Ti2NbN3 (P-3m1)

The starting structure is that of TiN (Fm-3m), with 1/3 of the Ti replaced by Nb in one ordered arrangement.

How was it computed?
VASP relaxed the cell in PBEsol, with PBE PAW potentials (N, Ti_sv, Nb_sv), a 520 eV cutoff, Gaussian smearing of 0.1 eV. A copy was also relaxed with the machine-learned potential SevenNet-l3i5.

Computing times, on virtual CPUs of a shared server
Method | k-points | One run
PBEsol (VASP) | 14×14×5 | 2 min on 1 CPU
r2SCAN (VASP) | 14×14×5 | 8.4 min on 1 CPU
SevenNet-l3i5 | n/a | under 1 s on 1 CPU
One run is the wall time to compute the 6-atom cell from scratch, at fixed geometry with those k-points, plus any analysis of its bands, orbitals and charges, which differs between methods.

A machine-learned potential finds that this structure, once disturbed, distorts and gains at least 5 meV per atom. The density of states is a broadened average over interpolated bands, and can be 20% or more from the value at the Fermi level itself.

Where are the atoms?
The crystal is trigonal (P-3m1). Its primitive cell in POSCAR format:
Ti2NbN3
1.0
3.0079 0 0
-1.5039 2.6049 0
0 0 7.4337
N Ti Nb
3 2 1
Direct
0.6667 0.3333 0.6784
0.3333 0.6667 0.3216
0 0 0
0.3333 0.6667 0.8368
0.6667 0.3333 0.1632
0 0 0.5

What does the calculation predict?
Method | Formation energy (eV/atom) | Volume per atom (Å³) | Bulk modulus (GPa) | Density of states at E_F (states/eV per atom)
PBEsol | −1.714 | 9.71 | n/a | 0.44
SevenNet-l3i5 | −1.494 | 10.07 | 283 | n/a

It has no band gap in PBEsol, and the states at the Fermi level are mainly Ti d and Nb d.

What is known of its stability?
At 0 K, SevenNet-l3i5 finds it unstable, with imaginary vibration in a supercell of 24 atoms (down to 56i cm⁻¹).